Relaxed structures: Sr2MnO3F

Films of Sr2MnO3F with (100) faces were cut to different thicknesses. Each has the bulk's composition, and bare surfaces. Indices refer to the conventional cell of the ordered crystal (P4/nmm). The in-plane lattice was held at the bulk's, and all atoms relaxed.

Sr2MnO3F (P4/nmm), spin-polarized, not the ground state, relaxed in PBEsol:
{"group": "P4/nmm", "origin": 2, "cell": {"a": 3.782, "c": 13.268}, "sites": [["F", "2c", 0.25, 0.25, 0.4363], ["Mn", "2c", 0.25, 0.25, 0.2309], ["O", "2c", 0.25, 0.25, 0.0825], ["O", "4f", 0.25, 0.75, 0.2537], ["Sr", "2c", 0.25, 0.25, 0.6228], ["Sr", "2c", 0.25, 0.25, 0.898]]}

The (100) surface of Sr2MnO3F (P4/nmm), 3.8 Å film, spin-polarized, not the ground state, relaxed in r2SCAN:
14
Lattice="3.7943 0 0 0 13.4276 0 0 0 14.8908" pbc="T T F"
O 0 10.542 5.679
Mn 1.897 10.863 5.878
F 1.897 7.077 6.379
O 1.897 12.615 6.463
Sr 1.897 1.52 6.949
O 0 3.422 7.234
Sr 0 8.403 7.16
Sr 1.897 5.024 7.731
O 1.897 10.006 7.657
Sr 0 11.908 7.942
O 0 0.812 8.428
F 0 6.351 8.512
Mn 0 2.564 9.013
O 1.897 2.886 9.212

The (100) surface of Sr2MnO3F (P4/nmm), 3.8 Å film, spin-polarized, not the ground state, relaxed in PBEsol:
14
Lattice="3.7817 0 0 0 13.2684 0 0 0 14.8908" pbc="T T F"
O 0 10.411 5.669
Mn 1.891 10.73 5.877
F 1.891 6.945 6.363
O 1.891 12.472 6.473
Sr 1.891 1.511 6.983
Sr 0 8.283 7.076
O 0 3.4 7.285
O 1.891 9.868 7.606
Sr 1.891 4.985 7.815
Sr 0 11.757 7.907
O 0 0.796 8.417
F 0 6.323 8.528
Mn 0 2.539 9.014
O 1.891 2.857 9.222

The (100) surface of Sr2MnO3F (P4/nmm), 5.7 Å film, spin-polarized, not the ground state, relaxed in r2SCAN:
21
Lattice="3.7943 0 0 0 13.4276 0 0 0 16.7816" pbc="T T F"
O 0 3.331 6.427
O 0 10.24 6.362
Mn 1.897 10.595 6.479
Sr 1.897 4.998 6.603
O 1.897 12.424 6.636
Sr 1.897 1.344 6.651
F 1.897 7.31 6.885
O 0 1.104 8.391
Mn 0 3.15 8.391
O 1.897 3.349 8.391
F 0 5.579 8.391
Sr 0 8.341 8.391
O 1.897 10.034 8.391
Sr 0 12.03 8.391
F 1.897 7.31 9.896
Sr 1.897 1.344 10.131
O 1.897 12.424 10.145
Sr 1.897 4.998 10.178
Mn 1.897 10.595 10.303
O 0 3.331 10.355
O 0 10.24 10.42

The (100) surface of Sr2MnO3F (P4/nmm), 5.7 Å film, spin-polarized, not the ground state, relaxed in PBEsol:
21
Lattice="3.7817 0 0 0 13.2684 0 0 0 16.7816" pbc="T T F"
O 0 3.289 6.425
O 0 10.107 6.394
Mn 1.891 10.465 6.505
Sr 1.891 4.935 6.618
O 1.891 12.271 6.65
Sr 1.891 1.347 6.661
F 1.891 7.235 6.892
O 0 1.081 8.391
Mn 0 3.104 8.391
O 1.891 3.297 8.391
F 0 5.539 8.391
Sr 0 8.229 8.391
O 1.891 9.933 8.391
Sr 0 11.884 8.391
F 1.891 7.235 9.889
Sr 1.891 1.347 10.12
O 1.891 12.271 10.132
Sr 1.891 4.935 10.164
Mn 1.891 10.465 10.277
O 0 3.289 10.356
O 0 10.107 10.387

The (100) surface of Sr2MnO3F (P4/nmm), 7.6 Å film, spin-polarized, not the ground state, relaxed in r2SCAN:
28
Lattice="3.7943 0 0 0 13.4276 0 0 0 18.6724" pbc="T T F"
O 0 11.307 5.503
Mn 1.897 11.649 5.712
F 1.897 7.526 6.246
O 1.897 13.248 6.497
Sr 0 8.973 6.821
Sr 1.897 2.105 7.217
O 1.897 10.494 7.438
O 0 3.914 7.504
Sr 1.897 5.626 7.872
Sr 0 12.388 8.054
F 0 7.067 8.392
O 0 1.339 8.744
Mn 0 3.31 9.329
O 0 9.867 9.255
Mn 1.897 10.118 9.343
O 1.897 3.561 9.418
O 1.897 12.089 9.928
F 1.897 6.361 10.281
Sr 1.897 1.04 10.618
Sr 0 7.802 10.8
O 0 2.934 11.235
O 1.897 9.514 11.169
Sr 0 11.322 11.455
Sr 1.897 4.454 11.851
O 0 0.18 12.175
F 0 5.901 12.426
Mn 0 1.779 12.96
O 1.897 2.121 13.169

The (100) surface of Sr2MnO3F (P4/nmm), 7.6 Å film, spin-polarized, not the ground state, relaxed in PBEsol:
28
Lattice="3.7817 0 0 0 13.2684 0 0 0 18.6724" pbc="T T F"
O 0 11.162 5.543
Mn 1.891 11.502 5.744
F 1.891 7.44 6.266
O 1.891 13.098 6.524
Sr 0 8.868 6.84
Sr 1.891 2.089 7.23
O 0 3.864 7.503
O 1.891 10.381 7.46
Sr 1.891 5.562 7.886
Sr 0 12.235 8.051
F 0 6.978 8.397
O 0 1.327 8.749
Mn 0 3.262 9.317
O 0 9.755 9.26
O 1.891 3.513 9.412
Mn 1.891 10.006 9.355
O 1.891 11.941 9.924
F 1.891 6.29 10.275
Sr 1.891 1.033 10.621
Sr 0 7.706 10.786
O 0 2.887 11.212
O 1.891 9.404 11.169
Sr 0 11.18 11.443
Sr 1.891 4.4 11.832
O 0 0.17 12.148
F 0 5.828 12.406
Mn 0 1.766 12.929
O 1.891 2.106 13.13

The (100) surface of Sr2MnO3F (P4/nmm), 9.5 Å film, spin-polarized, not the ground state, relaxed in r2SCAN:
35
Lattice="3.7943 0 0 0 13.4276 0 0 0 20.5632" pbc="T T F"
O 0 10.265 6.303
O 0 3.385 6.435
Mn 1.897 10.628 6.403
Sr 1.897 5.005 6.632
Sr 1.897 1.335 6.71
O 1.897 12.411 6.659
F 1.897 7.359 6.855
Sr 0 8.369 8.223
O 0 1.098 8.35
Mn 0 3.145 8.369
O 1.897 3.386 8.393
F 0 5.723 8.42
O 1.897 10.043 8.362
Sr 0 11.996 8.44
Sr 1.897 1.328 10.282
O 0 3.375 10.282
Sr 1.897 5.11 10.282
F 1.897 7.548 10.282
O 0 9.918 10.282
Mn 1.897 10.206 10.282
O 1.897 12.283 10.282
F 0 5.723 12.144
Sr 0 11.996 12.123
O 0 1.098 12.213
Mn 0 3.145 12.194
O 1.897 3.386 12.17
O 1.897 10.043 12.201
Sr 0 8.369 12.34
F 1.897 7.359 13.708
Sr 1.897 1.335 13.853
Sr 1.897 5.005 13.931
O 1.897 12.411 13.904
O 0 3.385 14.128
Mn 1.897 10.628 14.16
O 0 10.265 14.26

The (100) surface of Sr2MnO3F (P4/nmm), 9.5 Å film, spin-polarized, not the ground state, relaxed in PBEsol:
35
Lattice="3.7817 0 0 0 13.2684 0 0 0 20.5632" pbc="T T F"
O 0 10.132 6.346
O 0 3.343 6.441
Mn 1.891 10.494 6.431
Sr 1.891 1.338 6.726
Sr 1.891 4.937 6.661
O 1.891 12.269 6.682
F 1.891 7.276 6.886
Sr 0 8.268 8.235
O 0 1.071 8.362
Mn 0 3.096 8.374
O 1.891 3.326 8.406
F 0 5.671 8.448
O 1.891 9.94 8.376
Sr 0 11.848 8.426
Sr 1.891 1.331 10.282
O 0 3.313 10.282
Sr 1.891 5.043 10.282
F 1.891 7.479 10.282
O 0 9.827 10.282
Mn 1.891 10.126 10.282
O 1.891 12.103 10.282
F 0 5.671 12.115
Sr 0 11.848 12.138
O 0 1.071 12.201
Mn 0 3.096 12.189
O 1.891 3.326 12.157
O 1.891 9.94 12.187
Sr 0 8.268 12.328
F 1.891 7.276 13.677
Sr 1.891 1.338 13.837
Sr 1.891 4.937 13.903
O 1.891 12.269 13.881
O 0 3.343 14.122
Mn 1.891 10.494 14.132
O 0 10.132 14.218
